Ba2SnAsBi (Cmc21)

Ba2SnAsBi was built from Ba2HgAsBi (Cmc21) by replacing Hg by Sn.

How was it computed?
The geometry is from r2SCAN (VASP, 520 eV cutoff) under symmetry constraints. Single-point runs followed with the hybrid HSE06 (VASP). Values from PBEsol (GPAW) and the machine-learned potential MACE-MPA-0 follow a separate relaxation.

Computing times, on virtual CPUs of a shared Intel Xeon server
Method | k-points | One run
r2SCAN (VASP) | 7×7×4 | not given
PBEsol (GPAW) | 7×7×4 | 4.6 min on 8 CPUs
HSE06 (VASP) | 4×4×2 | not given
MACE-MPA-0 | n/a | under 1 s on 1 CPU
One run is the wall time to compute the 10-atom cell from scratch, at fixed geometry with those k-points, plus any analysis of its bands, orbitals and charges, which differs between methods.

The cell's proportions changed by 35% as it relaxed. Spin-orbit coupling is left out of the properties listed below, though the crystal holds Bi. The density of states is a broadened average over interpolated bands, and can be 20% or more from the value at the Fermi level itself.

Where are the atoms?
The crystal is orthorhombic (Cmc21). Its primitive cell in POSCAR format:
Ba2SnAsBi
1.0
2.2992 -10.7671 0
2.2992 10.7671 0
0 0 7.6245
As Ba Sn Bi
2 4 2 2
Direct
0.8144 0.1856 0.2658
0.1856 0.8144 0.7658
0.9572 0.0428 0.4791
0.0428 0.9572 0.9791
0.7943 0.2057 0.8347
0.2057 0.7943 0.3347
0.6142 0.3858 0.69
0.3858 0.6142 0.19
0.5802 0.4198 0.319
0.4198 0.5802 0.819

What is known of its stability?
At 0 K, MACE-MPA-0 finds no imaginary vibration in a supercell of 20 atoms.

What does the calculation predict?
Property | Method and value
Band gap (eV) | r2SCAN gives 0.08, HSE06 gives 0.29, PBEsol gives 0.00
Formation energy (eV/atom) | r2SCAN gives −0.943, PBEsol gives −0.781, MACE-MPA-0 gives −0.774
Volume per atom (Å³) | r2SCAN gives 37.75, PBEsol gives 36.28, MACE-MPA-0 gives 38.06
Bulk modulus (GPa) | MACE-MPA-0 gives 30
Density of states at E_F (states/eV per atom) | PBEsol gives 0.15